Relaxed structures from a DFT study of Cr on Hf's site in HfO2 (Pca21)

They can include metastable forms and reference structures, such as a clean host or a free molecule. Learned potentials proposed many of the starting structures, and made any amorphous part.

A periodic cell (CrHf31O64, charge +2), relaxed in HSE06:
96
Lattice="10.4923 0 0 5.2462 -10.0601 0 5.2462 0 -10.1175" pbc="T T T"
Hf 15.919 -8.86 -10.078
Hf 13.301 -6.194 -10.082
Hf 15.88 -3.842 -10.116
Cr 10.827 -8.816 -9.954
Hf 18.409 -6.189 -10.026
Hf 8.089 -1.244 -10.03
O 20.128 -9.81 -9.155
O 14.646 -9.913 -8.836
O 11.903 -5.226 -8.817
O 17.135 -5.192 -8.823
O 9.278 -4.847 -8.841
O 14.518 -4.82 -8.836
O 6.796 -0.172 -8.809
O 12.049 -0.096 -8.81
O 11.229 -7.917 -8.476
O 11.267 -2.813 -8.394
O 16.471 -7.806 -8.322
O 8.627 -7.202 -8.318
O 13.848 -7.2 -8.298
O 6.006 -2.834 -8.333
O 8.655 -2.192 -8.28
O 13.881 -2.098 -8.317
Hf 13.045 -8.906 -7.566
Hf 12.965 -3.802 -7.575
Hf 5.154 -1.157 -7.625
Hf 18.159 -8.777 -7.499
Hf 15.549 -6.165 -7.537
Hf 10.326 -6.149 -7.543
Hf 7.711 -3.84 -7.55
Hf 10.405 -1.184 -7.539
O 9.116 -9.845 -6.453
O 14.362 -9.867 -6.321
O 6.46 -5.192 -6.306
O 11.702 -5.167 -6.3
O 9.1 -4.847 -6.324
O 14.314 -4.822 -6.304
O 6.491 -0.171 -6.325
O 11.716 -0.146 -6.253
O 12.367 -7.842 -5.864
O 9.758 -7.214 -5.813
O 15.015 -7.192 -5.756
O 7.16 -2.846 -5.786
O 12.391 -2.799 -5.815
O 9.791 -2.168 -5.793
O 4.547 -2.125 -5.809
O 7.132 -7.855 -5.747
Hf 10.66 -8.892 -5.072
Hf 5.399 -3.799 -5.059
Hf 8.043 -1.164 -5.056
Hf 13.292 -1.137 -5.058
Hf 15.885 -8.873 -4.995
Hf 8.046 -6.184 -5.039
Hf 13.258 -6.196 -5.045
Hf 10.671 -3.817 -5.008
O 9.25 -9.85 -3.827
O 14.503 -9.87 -3.819
O 6.633 -5.213 -3.796
O 11.912 -5.207 -3.766
O 9.276 -4.864 -3.798
O 14.517 -4.816 -3.797
O 6.626 -0.206 -3.795
O 11.89 -0.2 -3.673
O 11.182 -7.867 -3.303
O 5.954 -2.862 -3.251
O 3.326 -2.201 -3.314
O 8.605 -2.228 -3.317
O 5.947 -7.869 -3.214
O 8.544 -7.197 -3.226
O 13.845 -7.214 -3.243
O 11.201 -2.868 -3.215
Hf 5.092 -6.149 -2.638
Hf 7.667 -8.853 -2.465
Hf 12.9 -8.898 -2.545
Hf 10.317 -6.205 -2.523
Hf 7.705 -3.861 -2.544
Hf 12.937 -3.848 -2.505
Hf 5.023 -1.183 -2.538
Hf 10.239 -1.158 -2.485
O 8.776 -0.075 -1.438
O 8.935 -9.982 -1.266
O 9.065 -4.853 -1.259
O 6.431 -5.32 -1.245
O 11.675 -5.205 -1.23
O 3.83 -5.083 -1.238
O 6.287 -0.172 -1.226
O 6.15 -9.987 -1.083
O 9.766 -7.236 -0.75
O 7.141 -2.905 -0.762
O 4.496 -2.298 -0.781
O 12.455 -7.874 -0.732
O 1.889 -2.819 -0.743
O 9.76 -2.198 -0.72
O 7.208 -7.964 -0.553
O 4.693 -7.731 -0.587
Hf 5.42 -3.908 -0.001
Hf 7.967 -1.231 -0.025

A periodic cell (CrHf31O64, charge +1, net moment 1 μB), relaxed in HSE06:
96
Lattice="10.4923 0 0 5.2462 -10.0601 0 5.2462 0 -10.1175" pbc="T T T"
Hf 15.892 -8.874 -10.097
Hf 13.304 -6.164 -10.067
Hf 10.663 -3.878 -10.11
Hf 15.879 -3.831 -10.109
Hf 8.021 -1.195 -10.072
Cr 10.906 -8.755 -9.988
Hf 18.416 -6.192 -10.029
O 19.891 -9.822 -8.994
O 14.561 -9.878 -8.852
O 11.902 -5.21 -8.821
O 17.132 -5.186 -8.827
O 9.271 -4.834 -8.848
O 14.52 -4.833 -8.838
O 11.939 -0.151 -8.839
O 6.696 -0.126 -8.85
O 11.207 -7.9 -8.36
O 16.473 -7.841 -8.331
O 8.582 -7.161 -8.289
O 13.84 -7.188 -8.282
O 5.977 -2.814 -8.334
O 11.213 -2.84 -8.347
O 8.591 -2.151 -8.298
O 13.836 -2.133 -8.3
Hf 5.087 -1.108 -7.652
Hf 12.989 -8.885 -7.567
Hf 18.225 -8.863 -7.601
Hf 10.318 -6.169 -7.554
Hf 7.699 -3.823 -7.558
Hf 12.946 -3.816 -7.561
Hf 10.358 -1.165 -7.575
Hf 15.565 -6.193 -7.544
O 9.101 -9.85 -6.369
O 14.358 -9.856 -6.335
O 6.452 -5.191 -6.312
O 11.693 -5.19 -6.297
O 9.08 -4.842 -6.321
O 14.312 -4.834 -6.31
O 6.477 -0.175 -6.34
O 11.726 -0.175 -6.302
O 7.159 -7.881 -5.792
O 12.392 -7.869 -5.803
O 9.777 -7.199 -5.782
O 7.156 -2.847 -5.777
O 12.392 -2.835 -5.782
O 9.784 -2.167 -5.805
O 4.531 -2.134 -5.802
O 15.031 -7.186 -5.746
Hf 10.654 -8.895 -5.062
Hf 8.034 -6.208 -5.054
Hf 5.397 -3.8 -5.072
Hf 8.045 -1.157 -5.067
Hf 13.287 -1.157 -5.061
Hf 15.913 -8.884 -5.043
Hf 13.261 -6.196 -5.042
Hf 10.652 -3.826 -5.017
O 9.249 -9.858 -3.799
O 14.515 -9.864 -3.835
O 6.633 -5.21 -3.796
O 11.901 -5.215 -3.767
O 9.268 -4.864 -3.792
O 14.514 -4.812 -3.801
O 6.63 -0.205 -3.803
O 11.891 -0.197 -3.73
O 11.17 -7.877 -3.276
O 3.314 -2.191 -3.28
O 8.591 -2.213 -3.314
O 5.95 -7.872 -3.23
O 8.532 -7.201 -3.22
O 13.842 -7.2 -3.221
O 5.94 -2.867 -3.243
O 11.191 -2.867 -3.218
Hf 5.097 -6.145 -2.643
Hf 7.663 -8.891 -2.498
Hf 12.908 -8.898 -2.547
Hf 10.301 -6.208 -2.522
Hf 12.925 -3.856 -2.506
Hf 7.7 -3.842 -2.535
Hf 5.032 -1.185 -2.526
Hf 10.261 -1.14 -2.485
O 8.838 -0.022 -1.428
O 8.975 -9.935 -1.26
O 9.057 -4.844 -1.255
O 6.427 -5.323 -1.237
O 11.664 -5.21 -1.232
O 3.829 -5.067 -1.246
O 6.323 -0.161 -1.25
O 1.019 -0.01 -1.153
O 4.486 -2.254 -0.755
O 12.434 -7.876 -0.726
O 9.742 -7.223 -0.734
O 7.139 -2.884 -0.745
O 1.897 -2.841 -0.737
O 9.758 -2.199 -0.727
O 7.173 -7.961 -0.539
O 4.651 -7.7 -0.525
Hf 8.016 -1.171 -0.007

A periodic cell (CrHf31O64, net moment 2 μB), relaxed in HSE06:
96
Lattice="10.4923 0 0 5.2462 -10.0601 0 5.2462 0 -10.1175" pbc="T T T"
Hf 15.88 -8.878 -10.106
Hf 13.28 -6.183 -10.089
Hf 18.517 -6.248 -10.067
Hf 10.657 -3.853 -10.105
Hf 15.901 -3.854 -10.109
Hf 7.999 -1.17 -10.087
Cr 10.829 -8.749 -10
O 19.829 -9.801 -8.957
O 14.531 -9.873 -8.852
O 6.66 -0.122 -8.853
O 11.912 -5.202 -8.825
O 17.163 -5.214 -8.843
O 9.29 -4.836 -8.836
O 14.534 -4.833 -8.832
O 11.909 -0.172 -8.845
O 11.207 -7.885 -8.381
O 16.458 -7.869 -8.322
O 8.577 -7.172 -8.268
O 13.832 -7.197 -8.303
O 5.971 -2.825 -8.33
O 11.211 -2.842 -8.324
O 8.575 -2.159 -8.309
O 13.828 -2.139 -8.298
Hf 12.967 -8.883 -7.575
Hf 18.217 -8.88 -7.608
Hf 10.321 -6.179 -7.562
Hf 15.571 -6.202 -7.563
Hf 7.695 -3.843 -7.569
Hf 12.951 -3.828 -7.559
Hf 10.334 -1.168 -7.582
Hf 5.074 -1.117 -7.645
O 9.092 -9.863 -6.355
O 14.336 -9.87 -6.336
O 6.445 -5.206 -6.31
O 11.694 -5.199 -6.301
O 9.073 -4.849 -6.315
O 14.314 -4.845 -6.301
O 6.463 -0.179 -6.335
O 11.719 -0.19 -6.31
O 7.165 -7.889 -5.794
O 12.392 -7.872 -5.804
O 9.784 -7.204 -5.781
O 15.025 -7.211 -5.775
O 7.157 -2.86 -5.775
O 12.4 -2.848 -5.77
O 4.536 -2.157 -5.798
O 9.783 -2.176 -5.803
Hf 10.653 -8.894 -5.053
Hf 15.915 -8.893 -5.054
Hf 8.042 -1.174 -5.057
Hf 13.292 -1.166 -5.053
Hf 8.031 -6.213 -5.043
Hf 13.282 -6.207 -5.032
Hf 5.4 -3.831 -5.046
Hf 10.654 -3.836 -5.02
O 9.264 -9.872 -3.797
O 14.525 -9.872 -3.829
O 6.645 -5.225 -3.775
O 11.908 -5.219 -3.775
O 9.277 -4.861 -3.786
O 14.536 -4.857 -3.77
O 6.644 -0.2 -3.798
O 11.899 -0.205 -3.738
O 5.95 -7.879 -3.278
O 11.178 -7.881 -3.271
O 3.323 -2.199 -3.272
O 8.588 -2.207 -3.296
O 8.55 -7.21 -3.233
O 13.827 -7.212 -3.221
O 5.943 -2.858 -3.245
O 11.19 -2.867 -3.223
Hf 7.646 -8.873 -2.485
Hf 12.919 -8.905 -2.528
Hf 5.092 -6.223 -2.517
Hf 10.309 -6.209 -2.519
Hf 12.936 -3.868 -2.506
Hf 7.692 -3.85 -2.523
Hf 5.041 -1.181 -2.52
Hf 10.278 -1.146 -2.481
O 14.138 -10.042 -1.39
O 8.989 -9.911 -1.26
O 9.062 -4.846 -1.251
O 6.345 -0.164 -1.252
O 6.438 -5.231 -1.24
O 11.686 -5.223 -1.244
O 3.822 -4.96 -1.236
O 1.047 -0.029 -1.157
O 7.136 -7.874 -0.667
O 12.401 -7.89 -0.722
O 9.753 -7.215 -0.731
O 7.141 -2.851 -0.736
O 1.896 -2.831 -0.744
O 4.493 -2.211 -0.734
O 9.77 -2.203 -0.713
O 4.619 -7.432 -0.637
Hf 8.027 -1.159 -0.003

A periodic cell (CrHf31O64, charge -1, net moment 3 μB), relaxed in HSE06:
96
Lattice="10.4923 0 0 5.2462 -10.0601 0 5.2462 0 -10.1175" pbc="T T T"
Hf 15.884 -8.883 -10.115
Hf 18.57 -6.26 -10.096
Hf 13.266 -6.199 -10.101
Hf 15.911 -3.869 -10.114
Hf 10.653 -3.847 -10.113
Cr 10.84 -8.789 -9.916
O 14.513 -9.866 -8.86
O 19.807 -9.819 -8.928
O 11.897 -0.181 -8.862
O 6.648 -0.119 -8.862
O 11.904 -5.199 -8.836
O 17.154 -5.22 -8.845
O 9.282 -4.823 -8.834
O 14.525 -4.83 -8.839
O 11.195 -7.858 -8.251
O 16.442 -7.885 -8.308
O 8.562 -7.167 -8.261
O 13.823 -7.187 -8.297
O 5.956 -2.83 -8.326
O 11.2 -2.845 -8.317
O 8.556 -2.153 -8.31
O 13.819 -2.143 -8.29
Hf 12.947 -8.867 -7.57
Hf 18.209 -8.888 -7.618
Hf 10.313 -6.175 -7.558
Hf 15.573 -6.197 -7.579
Hf 7.687 -3.847 -7.582
Hf 12.945 -3.837 -7.569
Hf 10.314 -1.166 -7.6
Hf 5.07 -1.126 -7.633
O 9.089 -9.859 -6.348
O 14.336 -9.868 -6.339
O 6.444 -5.211 -6.311
O 11.698 -5.202 -6.306
O 9.061 -4.836 -6.303
O 14.32 -4.836 -6.308
O 6.461 -0.184 -6.333
O 11.716 -0.193 -6.339
O 7.17 -7.893 -5.792
O 12.416 -7.89 -5.754
O 15.031 -7.204 -5.782
O 7.152 -2.859 -5.778
O 12.403 -2.853 -5.769
O 4.539 -2.159 -5.789
O 9.786 -2.173 -5.806
O 9.79 -7.187 -5.748
Hf 10.658 -8.887 -5.054
Hf 15.916 -8.896 -5.071
Hf 8.044 -1.176 -5.062
Hf 13.291 -1.167 -5.062
Hf 8.026 -6.214 -5.034
Hf 13.293 -6.2 -5.033
Hf 5.403 -3.848 -5.038
Hf 10.653 -3.84 -5.026
O 9.266 -9.874 -3.802
O 14.526 -9.871 -3.831
O 6.66 -5.211 -3.781
O 11.903 -5.221 -3.785
O 9.283 -4.862 -3.782
O 14.532 -4.862 -3.767
O 6.649 -0.201 -3.798
O 11.895 -0.19 -3.799
O 5.942 -7.885 -3.277
O 3.315 -2.185 -3.264
O 8.579 -2.21 -3.305
O 11.167 -7.897 -3.249
O 8.542 -7.208 -3.216
O 13.807 -7.208 -3.231
O 5.939 -2.856 -3.242
O 11.187 -2.864 -3.232
Hf 7.632 -8.897 -2.485
Hf 12.93 -8.906 -2.523
Hf 5.064 -6.261 -2.46
Hf 10.308 -6.216 -2.518
Hf 7.694 -3.854 -2.524
Hf 12.936 -3.867 -2.514
Hf 5.048 -1.174 -2.526
Hf 10.301 -1.143 -2.489
O 14.168 -10.031 -1.384
O 9.037 -9.879 -1.266
O 11.696 -5.232 -1.261
O 9.064 -4.85 -1.255
O 6.372 -0.173 -1.262
O 6.449 -5.219 -1.246
O 3.826 -4.875 -1.241
O 1.165 -0.172 -1.25
O 7.138 -7.894 -0.662
O 12.394 -7.902 -0.714
O 4.56 -7.28 -0.671
O 9.765 -7.2 -0.712
O 1.911 -2.864 -0.723
O 7.142 -2.847 -0.734
O 4.505 -2.179 -0.726
O 9.772 -2.21 -0.716
Hf 2.742 -1.154 -0.008
Hf 8.039 -1.159 -0.006

A periodic cell (CrHf31O64, charge -2, net moment 4 μB), relaxed in HSE06:
96
Lattice="10.4923 0 0 5.2462 -10.0601 0 5.2462 0 -10.1175" pbc="T T T"
Hf 18.565 -6.233 -10.112
Hf 15.916 -3.871 -10.109
Hf 10.653 -3.849 -10.116
Cr 10.722 -8.751 -9.98
O 14.509 -9.872 -8.872
O 19.724 -9.841 -8.898
O 9.263 -4.814 -8.85
O 6.641 -0.161 -8.864
O 11.874 -0.202 -8.88
O 11.892 -5.228 -8.844
O 17.136 -5.229 -8.84
O 14.516 -4.836 -8.845
O 16.441 -7.897 -8.304
O 8.567 -7.167 -8.27
O 13.822 -7.203 -8.312
O 11.198 -2.865 -8.308
O 5.947 -2.847 -8.308
O 8.562 -2.163 -8.285
O 13.823 -2.164 -8.3
O 11.221 -7.866 -7.953
Hf 5.075 -1.112 -7.652
Hf 12.931 -8.882 -7.574
Hf 18.206 -8.898 -7.636
Hf 15.568 -6.205 -7.588
Hf 7.686 -3.851 -7.586
Hf 12.948 -3.852 -7.583
Hf 10.312 -1.171 -7.612
Hf 10.307 -6.183 -7.538
O 11.734 -0.198 -6.366
O 14.356 -9.876 -6.344
O 9.108 -9.846 -6.347
O 6.447 -5.215 -6.315
O 11.715 -5.212 -6.297
O 9.067 -4.828 -6.3
O 14.329 -4.834 -6.318
O 6.479 -0.214 -6.325
O 7.187 -7.892 -5.796
O 15.05 -7.192 -5.784
O 7.171 -2.867 -5.768
O 12.418 -2.858 -5.771
O 4.554 -2.157 -5.792
O 9.807 -2.169 -5.793
O 9.804 -7.155 -5.685
O 12.488 -7.947 -5.641
Hf 10.685 -8.875 -5.068
Hf 15.929 -8.897 -5.094
Hf 8.058 -1.176 -5.065
Hf 13.31 -1.165 -5.078
Hf 8.029 -6.215 -5.029
Hf 13.307 -6.206 -5.03
Hf 5.413 -3.842 -5.049
Hf 10.667 -3.843 -5.03
O 11.897 -0.172 -3.854
O 9.282 -9.876 -3.814
O 14.535 -9.861 -3.835
O 6.673 -5.2 -3.784
O 11.913 -5.22 -3.781
O 14.54 -4.855 -3.78
O 9.293 -4.85 -3.78
O 6.659 -0.206 -3.797
O 5.948 -7.885 -3.289
O 3.323 -2.177 -3.266
O 8.586 -2.205 -3.299
O 11.169 -7.911 -3.221
O 8.553 -7.198 -3.214
O 13.812 -7.193 -3.221
O 5.945 -2.853 -3.244
O 11.196 -2.865 -3.231
Hf 7.649 -8.904 -2.499
Hf 12.946 -8.902 -2.533
Hf 5.069 -6.25 -2.473
Hf 10.313 -6.22 -2.52
Hf 12.944 -3.852 -2.509
Hf 7.701 -3.848 -2.523
Hf 5.067 -1.163 -2.535
Hf 10.322 -1.144 -2.502
O 14.213 -10.018 -1.384
O 1.353 -0.358 -1.368
O 9.105 -9.838 -1.272
O 6.453 -5.208 -1.255
O 11.706 -5.24 -1.263
O 9.07 -4.851 -1.26
O 3.839 -4.827 -1.259
O 6.418 -0.185 -1.271
O 7.146 -7.885 -0.732
O 12.41 -7.912 -0.706
O 4.514 -7.183 -0.714
O 9.79 -7.184 -0.701
O 1.944 -2.917 -0.672
O 7.154 -2.854 -0.727
O 4.528 -2.165 -0.729
O 9.795 -2.201 -0.717
Hf 10.65 -8.889 -0.009
Hf 8.019 -6.226 -0.002
Hf 8.047 -1.159 -0.012
Hf 2.766 -1.147 -0.019

A periodic cell (CrHf31O64, charge -3, net moment 5 μB), relaxed in HSE06:
96
Lattice="10.4923 0 0 5.2462 -10.0601 0 5.2462 0 -10.1175" pbc="T T T"
Hf 15.918 -3.862 -10.109
Cr 10.717 -8.764 -9.991
O 14.495 -9.87 -8.877
O 19.713 -9.839 -8.911
O 9.254 -4.815 -8.858
O 6.633 -0.15 -8.868
O 11.856 -0.225 -8.873
O 11.88 -5.236 -8.834
O 17.131 -5.241 -8.836
O 14.508 -4.83 -8.849
O 16.436 -7.91 -8.301
O 8.564 -7.163 -8.27
O 13.819 -7.196 -8.303
O 5.942 -2.852 -8.305
O 11.189 -2.882 -8.302
O 8.554 -2.153 -8.278
O 13.818 -2.155 -8.305
O 11.215 -7.871 -7.949
Hf 5.079 -1.103 -7.663
Hf 12.93 -8.881 -7.573
Hf 18.204 -8.898 -7.638
Hf 15.574 -6.189 -7.587
Hf 7.686 -3.857 -7.581
Hf 12.948 -3.844 -7.59
Hf 10.311 -1.172 -7.608
Hf 10.308 -6.181 -7.539
O 9.119 -9.846 -6.358
O 11.746 -0.195 -6.363
O 14.376 -9.862 -6.349
O 6.473 -5.242 -6.297
O 11.727 -5.216 -6.296
O 9.082 -4.831 -6.302
O 14.342 -4.825 -6.322
O 6.492 -0.223 -6.327
O 7.188 -7.894 -5.799
O 15.055 -7.188 -5.785
O 7.176 -2.873 -5.764
O 12.421 -2.855 -5.775
O 4.552 -2.154 -5.8
O 9.813 -2.165 -5.78
O 9.804 -7.156 -5.675
O 12.488 -7.946 -5.644
Hf 10.691 -8.881 -5.065
Hf 15.932 -8.897 -5.094
Hf 5.424 -3.839 -5.057
Hf 8.058 -1.169 -5.069
Hf 13.312 -1.157 -5.085
Hf 8.031 -6.212 -5.018
Hf 13.309 -6.196 -5.039
Hf 10.674 -3.849 -5.025
O 11.893 -0.18 -3.859
O 9.275 -9.878 -3.825
O 14.529 -9.855 -3.846
O 6.669 -5.196 -3.773
O 11.898 -5.247 -3.771
O 9.287 -4.847 -3.781
O 14.536 -4.849 -3.793
O 6.649 -0.211 -3.792
O 5.946 -7.885 -3.286
O 3.325 -2.171 -3.262
O 8.579 -2.191 -3.29
O 11.165 -7.922 -3.221
O 8.55 -7.193 -3.194
O 13.813 -7.187 -3.23
O 5.942 -2.859 -3.237
O 11.196 -2.871 -3.23
Hf 7.645 -8.915 -2.49
Hf 12.948 -8.893 -2.536
Hf 5.072 -6.238 -2.483
Hf 10.314 -6.219 -2.516
Hf 12.938 -3.854 -2.52
Hf 7.705 -3.84 -2.516
Hf 5.066 -1.161 -2.536
Hf 10.328 -1.137 -2.51
O 14.221 -10.003 -1.393
O 1.357 -0.369 -1.365
O 9.117 -9.845 -1.278
O 11.711 -5.24 -1.251
O 3.839 -4.835 -1.266
O 9.08 -4.847 -1.26
O 6.426 -0.185 -1.266
O 6.465 -5.227 -1.246
O 7.148 -7.892 -0.725
O 12.4 -7.904 -0.715
O 4.506 -7.183 -0.729
O 9.789 -7.185 -0.686
O 1.94 -2.916 -0.679
O 7.157 -2.86 -0.715
O 4.527 -2.165 -0.716
O 9.787 -2.203 -0.729
Hf 10.65 -8.892 -0.001
Hf 8.016 -6.222 -0.001
Hf 13.319 -6.223 -0.002
Hf 5.41 -3.854 0.001
Hf 2.757 -1.145 -0.018
Hf 8.047 -1.145 -0.025

A periodic cell (CrHf31O64, charge -4, net moment 4 μB), relaxed in HSE06:
96
Lattice="10.4923 0 0 5.2462 -10.0601 0 5.2462 0 -10.1175" pbc="T T T"
Hf 18.554 -6.23 -10.114
Hf 15.889 -3.881 -10.1
Hf 10.607 -3.807 -10.104
Hf 13.314 -1.132 -10.111
Hf 13.244 -6.368 -9.984
Cr 11.208 -8.315 -9.892
O 14.514 -9.912 -8.891
O 11.838 -0.223 -8.897
O 19.659 -9.919 -8.835
O 11.862 -5.263 -8.817
O 17.131 -5.24 -8.838
O 14.51 -4.863 -8.836
O 9.255 -4.834 -8.839
O 6.641 -0.397 -8.76
O 16.418 -7.923 -8.302
O 8.532 -7.159 -8.26
O 5.913 -2.924 -8.267
O 11.209 -2.891 -8.279
O 8.599 -2.22 -8.325
O 13.827 -2.231 -8.299
O 13.833 -7.119 -8.099
O 11.048 -8.015 -7.863
Hf 12.886 -8.883 -7.671
Hf 18.225 -8.927 -7.661
Hf 15.596 -6.203 -7.56
Hf 7.68 -3.852 -7.59
Hf 12.955 -3.9 -7.58
Hf 10.301 -1.194 -7.625
Hf 5.07 -1.131 -7.635
Hf 10.295 -6.198 -7.537
O 14.358 -9.894 -6.388
O 11.761 -0.239 -6.4
O 9.111 -9.857 -6.328
O 6.469 -5.224 -6.284
O 11.717 -5.233 -6.285
O 9.08 -4.833 -6.309
O 14.353 -4.823 -6.287
O 6.478 -0.217 -6.287
O 7.203 -7.914 -5.833
O 15.082 -7.185 -5.756
O 7.185 -2.867 -5.772
O 12.432 -2.886 -5.76
O 4.563 -2.179 -5.759
O 9.811 -2.177 -5.788
O 9.809 -7.139 -5.698
O 12.488 -7.925 -5.632
Hf 15.921 -8.927 -5.168
Hf 10.703 -8.86 -5.09
Hf 8.053 -1.162 -5.072
Hf 13.321 -1.187 -5.093
Hf 8.039 -6.225 -5.043
Hf 13.35 -6.22 -5.001
Hf 5.431 -3.864 -5.01
Hf 10.677 -3.852 -5.023
O 14.542 -9.872 -3.862
O 11.888 -0.214 -3.889
O 9.293 -9.892 -3.836
O 6.734 -5.198 -3.753
O 11.937 -5.218 -3.766
O 9.316 -4.857 -3.783
O 6.669 -0.19 -3.79
O 14.595 -4.877 -3.742
O 5.932 -7.91 -3.462
O 8.628 -7.248 -3.328
O 3.319 -2.18 -3.26
O 8.585 -2.199 -3.291
O 11.181 -7.899 -3.212
O 13.846 -7.201 -3.195
O 11.193 -2.862 -3.226
O 5.954 -2.825 -3.249
Hf 7.635 -8.901 -2.615
Hf 12.949 -8.889 -2.528
Hf 10.288 -6.213 -2.509
Hf 12.956 -3.86 -2.493
Hf 7.704 -3.842 -2.465
Hf 5.066 -1.151 -2.543
Hf 10.318 -1.127 -2.494
Hf 5.19 -6.346 -2.387
O 14.191 -10.028 -1.404
O 1.311 -0.228 -1.362
O 9.067 -9.791 -1.308
O 6.988 -7.477 -1.3
O 11.687 -5.238 -1.25
O 9.068 -4.859 -1.262
O 6.396 -0.171 -1.28
O 6.367 -5.048 -1.247
O 3.797 -4.805 -1.226
O 12.384 -7.912 -0.7
O 4.469 -7.176 -0.696
O 9.753 -7.204 -0.672
O 1.904 -2.872 -0.688
O 7.139 -2.803 -0.699
O 9.792 -2.203 -0.719
O 4.504 -2.127 -0.742
Hf 10.63 -8.911 -0.017
Hf 2.711 -1.079 -0.036

A periodic cell (CrHf31O64, charge +2), relaxed in DD-RSH-CAM:
96
Lattice="10.4923 0 0 5.2462 -10.0601 0 5.2462 0 -10.1175" pbc="T T T"
Hf 15.925 -8.854 -10.066
Hf 13.299 -6.203 -10.073
Hf 10.668 -3.907 -10.107
Hf 15.876 -3.836 -10.107
Hf 18.396 -6.184 -10.012
Hf 8.094 -1.253 -10.018
Cr 10.831 -8.822 -9.949
O 20.165 -9.819 -9.166
O 14.664 -9.926 -8.834
O 11.911 -5.219 -8.812
O 17.139 -5.177 -8.815
O 9.286 -4.857 -8.837
O 14.524 -4.828 -8.831
O 6.822 -0.176 -8.801
O 12.068 -0.08 -8.81
O 11.238 -7.921 -8.497
O 11.28 -2.801 -8.403
O 16.484 -7.789 -8.332
O 8.631 -7.207 -8.327
O 13.861 -7.211 -8.307
O 6.02 -2.821 -8.344
O 8.672 -2.21 -8.287
O 13.896 -2.105 -8.332
Hf 13.046 -8.905 -7.562
Hf 12.966 -3.799 -7.569
Hf 5.161 -1.159 -7.618
Hf 18.156 -8.767 -7.486
Hf 10.324 -6.156 -7.535
Hf 15.546 -6.166 -7.527
Hf 7.712 -3.838 -7.538
Hf 10.407 -1.189 -7.527
O 9.107 -9.854 -6.456
O 14.353 -9.879 -6.319
O 6.447 -5.178 -6.299
O 11.69 -5.155 -6.297
O 9.09 -4.862 -6.322
O 14.301 -4.832 -6.301
O 6.483 -0.161 -6.321
O 11.707 -0.133 -6.249
O 12.351 -7.827 -5.882
O 7.117 -7.839 -5.753
O 9.743 -7.227 -5.824
O 15.001 -7.202 -5.766
O 7.15 -2.832 -5.796
O 12.38 -2.784 -5.829
O 9.781 -2.179 -5.8
O 4.536 -2.135 -5.823
Hf 10.658 -8.889 -5.066
Hf 5.397 -3.791 -5.052
Hf 13.292 -1.137 -5.053
Hf 15.881 -8.867 -4.987
Hf 8.044 -6.187 -5.027
Hf 13.253 -6.201 -5.039
Hf 10.67 -3.814 -4.999
Hf 8.042 -1.164 -5.046
O 9.26 -9.863 -3.829
O 14.511 -9.879 -3.818
O 6.641 -5.201 -3.789
O 11.92 -5.196 -3.762
O 9.284 -4.872 -3.794
O 14.524 -4.822 -3.797
O 6.634 -0.192 -3.794
O 11.897 -0.187 -3.669
O 11.193 -7.852 -3.318
O 13.855 -7.224 -3.253
O 5.964 -2.848 -3.263
O 3.335 -2.213 -3.328
O 8.615 -2.236 -3.325
O 5.955 -7.853 -3.224
O 8.553 -7.207 -3.234
O 11.212 -2.855 -3.227
Hf 5.094 -6.142 -2.64
Hf 12.898 -8.894 -2.539
Hf 7.662 -8.849 -2.451
Hf 10.315 -6.208 -2.514
Hf 7.706 -3.856 -2.533
Hf 12.934 -3.843 -2.497
Hf 5.02 -1.186 -2.53
Hf 10.237 -1.159 -2.48
O 8.761 -0.091 -1.444
O 8.919 -10.002 -1.27
O 9.053 -4.867 -1.255
O 6.421 -5.306 -1.243
O 11.662 -5.19 -1.225
O 3.818 -5.104 -1.237
O 6.274 -0.156 -1.227
O 6.137 -9.971 -1.079
O 9.761 -7.248 -0.759
O 7.129 -2.893 -0.77
O 1.878 -2.809 -0.752
O 4.488 -2.316 -0.793
O 12.448 -7.859 -0.742
O 9.746 -2.214 -0.737
O 7.204 -7.96 -0.556
O 4.705 -7.776 -0.582
Hf 7.965 -1.236 -0.022
